Computed properties of CoNi6Ga (P4/mmm)

The starting structure is a calculated one from the Alexandria database (agm003774728).

How was it computed?
Structure relaxed by r2SCAN in our DFT code. Also run on that structure: the hybrid HSE06 (our DFT code). Relaxed separately: PBEsol (VASP).

Computing times, on virtual CPUs of a shared AMD EPYC server
Method | k-points | One run
r2SCAN (our DFT code) | 11×11×6 | 2.9 min on 1 CPU
r2SCAN (VASP) | 11×11×6 | not given
PBEsol (VASP) | 11×11×6 | not given
mBEEF (VASP) | 11×11×6 | not given
r2SCAN (our DFT code, second run) | 11×11×6 | 95 s on 1 CPU
HSE06 (our DFT code) | 9×9×5 | 1.9 min on 12 CPUs
PBEsol+DMFT (w2dynamics) | 12×12×6 | not given
One run is the wall time to compute the 8-atom cell from scratch, at fixed geometry with those k-points, plus any analysis of its bands, orbitals and charges, which differs between methods. DMFT's k-points and times are for primitive cells, which can have fewer atoms, and one run covers its bands and all the iterations of its loop.

r2SCAN tends to overstate a metal's moments. HSE06 tends to make a metal's bands too wide and its moments too large, so a GGA is often nearer to measurement. The density of states is a broadened average over interpolated bands, and can be 20% or more from the value at the Fermi level itself. Bulk CoNi6Ga was computed with parallel spins. At its relaxed geometry under PBEsol, one antiparallel start ends within 15 meV per magnetic atom, so the true order is left open. That test may not hold for r2SCAN, which finds much larger moments.

What does the calculation predict?
Method | Formation energy (eV/atom) | Spin moment per atom (μB) | Volume per atom (Å³) | Density of states at E_F (states/eV per atom)
r2SCAN | −0.139 | 0.68 | 10.86 | 0.71
HSE06 | n/a | 0.73 | n/a | 0.22
PBEsol | −0.150 | 0.55 | 10.69 | 1.18

It has no band gap in r2SCAN, and the states at the Fermi level are mainly Ni d. It has none in HSE06 either. Dynamical mean-field theory (PBEsol+DMFT in w2dynamics; U = 7.3 eV and J = 0.88 eV on Co d; U = 8.5 eV and J = 0.93 eV on Ni d) describes the paramagnet at 600 K. Such results depend on U and J. The paramagnet is a metal whose quasiparticles are damped, so its mass enhancement is rough. It has a mass enhancement of 2.6 and unscreened d moments of up to 1.3 μB.

What is known of its stability?
At 0 K, the machine-learned potential MACE-MPA-0 finds no imaginary vibration in a supercell of 32 atoms.

Where are the atoms?
{"space_group": "P4/mmm (No. 123)", "abc_angstrom": [3.507, 3.507, 7.062], "angles": [90, 90, 90], "sites": [["Co", "1a", 0, 0, 0], ["Ni", "1c", 0.5, 0.5, 0], ["Ni", "1d", 0.5, 0.5, 0.5], ["Ni", "4i", 0, 0.5, 0.2449], ["Ga", "1b", 0, 0, 0.5]]}